HoCo3Si7 (R-3c)

The starting structure is that of ScRh3Si7 (R-3c), with Sc replaced by Ho, and Rh replaced by Co.

Method
VASP relaxed the atoms and the lattice in PBE, with PBE PAW potentials (Si, Co, Ho_3), a 520 eV cutoff, Gaussian smearing of 0.1 eV and 5×5×5 k-points along the computed cell's own vectors. The spins are collinear and spin–orbit coupling is left out, so no moment has an orbital part. An atom's moment is the part within a sphere round it, so the atoms' moments needn't add up to the cell's.

Computing times, on virtual CPUs of a shared server
Method | k-points | Work | Runs | Total CPU time
PBE (VASP) | 5×5×5 | 1 cell of 22 atoms, relaxed | 4 | 3.4 h
A total includes any relaxation, mostly from another method's geometry, and further runs for band edges, spin states, other properties or references, whose cells and meshes can differ.

The 4f electrons of Ho are frozen in the core, as in Ho³⁺, so no computed moment includes theirs. By Hund's rules the free ion has 10 μB, from spin and orbit together, and a crystal's field can lower that. The PBE formation energy is against the pure elements, each relaxed by the same method, and has no fitted corrections. In a test on known compounds, such values lay typically 0.05 eV per atom from measured enthalpies, and over 0.18 in one case of ten. It doesn't show whether the crystal is stable against other compounds.

Structure
The crystal is trigonal, R-3c (No. 167, hexagonal axes), with a = 7.331 Å, c = 19.069 Å. These and the sites are of the conventional cell, and the computed one has 22 atoms.

Element | Site | Position | Spin moment in PBE, without the 4f electrons of Ho (μB)
Si | 6a | 0, 0, 1/4 | 0.00
Si | 36f | 0.0120, 0.2098, 0.1369 | 0.00
Co | 18e | 0, 0.3199, 1/4 | 0.00
Ho | 6b | 0, 0, 0 | 0.00

Results
Net spin moment of the 22-atom cell, without the 4f electrons of Ho: PBE gives 0.00 μB
Formation energy: PBE gives −0.541 eV/atom
Volume: PBE gives 13.45 Å³ per atom

In PBE the state given has no atom with a moment of 0.1 μB or more, and no gap or one of under 0.1 eV. Its spins started with sizes of 2.5 μB on Co. The crystal was first relaxed from a start with parallel spins, and two other patterns of signs were then tried at that geometry. Both ended with much the same moments as the first. An order that wasn't tried may lie lower. The relaxation kept the symmetry of the atoms and their starting spins. Any distortions of under 0.02 Å were then averaged out.